Relaxed structures: TaCu2Al

Films of TaCu2Al with (110) faces were cut to different thicknesses. Each has the bulk's composition, and bare surfaces. The in-plane lattice was held at the bulk's, and all atoms relaxed.

TaCu2Al (P4mm), relaxed in r2SCAN:
{"group": "P4mm", "cell": {"a": 2.823, "c": 6.948}, "sites": [["Al", "1b", 0.5, 0.5, 0.7766], ["Cu", "1a", 0, 0, 0.0021], ["Cu", "1b", 0.5, 0.5, 0.2168], ["Ta", "1a", 0, 0, 0.486]]}

TaCu2Al (P4mm), relaxed in PBEsol:
{"group": "P4mm", "cell": {"a": 2.813, "c": 6.925}, "sites": [["Al", "1b", 0.5, 0.5, 0.7756], ["Cu", "1a", 0, 0, 0.0027], ["Cu", "1b", 0.5, 0.5, 0.218], ["Ta", "1a", 0, 0, 0.4852]]}

TaCu2Al (P4mm), relaxed in r2SCAN+SOC:
{"group": "P4mm", "cell": {"a": 2.829, "c": 6.919}, "sites": [["Al", "1b", 0.5, 0.5, 0.7767], ["Cu", "1a", 0, 0, 0.0023], ["Cu", "1b", 0.5, 0.5, 0.2168], ["Ta", "1a", 0, 0, 0.4857]]}

The (110) surface of TaCu2Al (P4mm), 4.0 Å film, relaxed in r2SCAN:
8
Lattice="6.9478 0 0 0 3.9926 0 0 0 14.9892" pbc="T T F"
Cu 0.059 1.996 6.315
Al 1.481 0 6.471
Ta 3.497 1.996 6.596
Cu 5.513 0 6.706
Cu 5.513 1.996 8.283
Ta 3.497 0 8.394
Al 1.481 1.996 8.519
Cu 0.059 0 8.674

The (110) surface of TaCu2Al (P4mm), 4.0 Å film, relaxed in PBEsol:
8
Lattice="6.9255 0 0 0 3.9783 0 0 0 14.9892" pbc="T T F"
Cu 0.052 1.989 6.33
Al 1.482 0 6.462
Ta 3.498 1.989 6.601
Cu 5.484 0 6.7
Cu 5.484 1.989 8.289
Ta 3.498 0 8.388
Al 1.482 1.989 8.528
Cu 0.052 0 8.659

The (110) surface of TaCu2Al (P4mm), 4.0 Å film, relaxed in r2SCAN+SOC:
8
Lattice="6.9191 0 0 0 4.0002 0 0 0 14.9892" pbc="T T F"
Cu 0.056 2 6.305
Al 1.47 0 6.474
Ta 3.486 2 6.595
Cu 5.494 0 6.703
Cu 5.494 2 8.286
Ta 3.486 0 8.394
Al 1.47 2 8.515
Cu 0.056 0 8.684

The (110) surface of TaCu2Al (P4mm), 6.0 Å film, relaxed in r2SCAN:
12
Lattice="6.9478 0 0 0 3.9926 0 0 0 16.9783" pbc="T T F"
Al 1.515 0 6.362
Cu 0.014 1.996 6.509
Ta 3.606 1.996 6.589
Cu 5.421 0 6.682
Cu 0.11 0 8.489
Ta 3.447 0 8.489
Al 1.528 1.996 8.489
Cu 5.455 1.996 8.489
Cu 5.421 0 10.296
Ta 3.606 1.996 10.389
Cu 0.014 1.996 10.469
Al 1.515 0 10.617

The (110) surface of TaCu2Al (P4mm), 6.0 Å film, relaxed in PBEsol:
12
Lattice="6.9255 0 0 0 3.9783 0 0 0 16.9783" pbc="T T F"
Al 1.507 0 6.36
Cu 6.921 1.989 6.507
Ta 3.614 1.989 6.624
Cu 5.406 0 6.68
Cu 0.104 0 8.489
Ta 3.441 0 8.489
Al 1.513 1.989 8.489
Cu 5.447 1.989 8.489
Cu 5.406 0 10.299
Ta 3.614 1.989 10.355
Cu 6.921 1.989 10.471
Al 1.507 0 10.618

The (110) surface of TaCu2Al (P4mm), 6.0 Å film, relaxed in r2SCAN+SOC:
12
Lattice="6.9191 0 0 0 4.0002 0 0 0 16.9783" pbc="T T F"
Al 1.509 0 6.359
Cu 0.011 2 6.503
Ta 3.593 2 6.58
Cu 5.398 0 6.678
Cu 0.111 0 8.489
Ta 3.432 0 8.489
Al 1.522 2 8.489
Cu 5.432 2 8.489
Cu 5.398 0 10.3
Ta 3.593 2 10.398
Cu 0.011 2 10.476
Al 1.509 0 10.619

The (110) surface of TaCu2Al (P4mm), 8.0 Å film, relaxed in r2SCAN:
16
Lattice="6.9478 0 0 0 3.9926 0 0 0 18.9675" pbc="T T F"
Al 1.517 0 6.398
Cu 0.005 1.996 6.48
Ta 3.597 1.996 6.545
Cu 5.442 0 6.632
Al 1.554 1.996 8.44
Cu 0.024 0 8.54
Ta 3.523 0 8.451
Cu 5.439 1.996 8.473
Cu 0.024 1.996 10.427
Al 1.554 0 10.528
Cu 5.439 0 10.494
Ta 3.523 1.996 10.517
Cu 5.442 1.996 12.336
Ta 3.597 0 12.423
Cu 0.005 0 12.488
Al 1.517 1.996 12.57

The (110) surface of TaCu2Al (P4mm), 8.0 Å film, relaxed in PBEsol:
16
Lattice="6.9255 0 0 0 3.9783 0 0 0 18.9675" pbc="T T F"
Al 1.517 0 6.394
Cu 6.915 1.989 6.492
Cu 5.42 0 6.644
Ta 3.601 1.989 6.562
Al 1.554 1.989 8.437
Cu 0.025 0 8.545
Ta 3.513 0 8.456
Cu 5.414 1.989 8.484
Cu 0.025 1.989 10.423
Al 1.554 0 10.53
Cu 5.414 0 10.483
Ta 3.513 1.989 10.511
Cu 5.42 1.989 12.324
Ta 3.601 0 12.406
Cu 6.915 0 12.476
Al 1.517 1.989 12.574

The (110) surface of TaCu2Al (P4mm), 8.0 Å film, relaxed in r2SCAN+SOC:
16
Lattice="6.9191 0 0 0 4.0002 0 0 0 18.9675" pbc="T T F"
Al 1.508 0 6.397
Cu 0.002 2 6.468
Ta 3.585 2 6.543
Cu 5.421 0 6.624
Al 1.545 2 8.437
Cu 0.023 0 8.541
Ta 3.511 0 8.451
Cu 5.418 2 8.47
Cu 0.023 2 10.427
Al 1.545 0 10.53
Cu 5.418 0 10.497
Ta 3.511 2 10.516
Cu 5.421 2 12.344
Ta 3.585 0 12.425
Cu 0.002 0 12.499
Al 1.508 2 12.57

The (110) surface of TaCu2Al (P4mm), 9.9 Å film, relaxed in r2SCAN:
20
Lattice="6.9478 0 0 0 3.9926 0 0 0 20.9567" pbc="T T F"
Al 1.513 0 6.388
Cu 0.023 1.996 6.464
Cu 5.448 0 6.627
Ta 3.614 1.996 6.569
Cu 0.023 0 8.525
Ta 3.516 0 8.46
Al 1.539 1.996 8.452
Cu 5.453 1.996 8.45
Al 1.548 0 10.478
Cu 5.415 0 10.478
Ta 3.571 1.996 10.478
Cu 6.906 1.996 10.478
Cu 0.023 0 12.431
Ta 3.516 0 12.497
Al 1.539 1.996 12.504
Cu 5.453 1.996 12.507
Cu 5.448 0 14.329
Ta 3.614 1.996 14.387
Cu 0.023 1.996 14.493
Al 1.513 0 14.569

The (110) surface of TaCu2Al (P4mm), 9.9 Å film, relaxed in PBEsol:
20
Lattice="6.9255 0 0 0 3.9783 0 0 0 20.9567" pbc="T T F"
Al 1.512 0 6.39
Cu 0.005 1.989 6.483
Cu 5.425 0 6.638
Ta 3.619 1.989 6.587
Cu 0.019 0 8.534
Ta 3.51 0 8.466
Al 1.54 1.989 8.454
Cu 5.43 1.989 8.47
Al 1.548 0 10.478
Cu 5.389 0 10.478
Ta 3.567 1.989 10.478
Cu 6.884 1.989 10.478
Cu 0.019 0 12.423
Ta 3.51 0 12.491
Al 1.54 1.989 12.502
Cu 5.43 1.989 12.487
Cu 5.425 0 14.319
Ta 3.619 1.989 14.37
Cu 0.005 1.989 14.474
Al 1.512 0 14.566

The (110) surface of TaCu2Al (P4mm), 9.9 Å film, relaxed in r2SCAN+SOC:
20
Lattice="6.9191 0 0 0 4.0002 0 0 0 20.9567" pbc="T T F"
Al 1.506 0 6.385
Cu 0.023 2 6.455
Cu 5.427 0 6.619
Ta 3.597 2 6.559
Al 1.533 2 8.45
Cu 5.43 2 8.446
Cu 0.022 0 8.525
Ta 3.504 0 8.456
Al 1.544 0 10.478
Cu 5.391 0 10.478
Ta 3.558 2 10.478
Cu 6.876 2 10.478
Cu 0.022 0 12.432
Ta 3.504 0 12.5
Al 1.533 2 12.507
Cu 5.43 2 12.511
Cu 5.427 0 14.338
Ta 3.597 2 14.397
Cu 0.023 2 14.502
Al 1.506 0 14.572
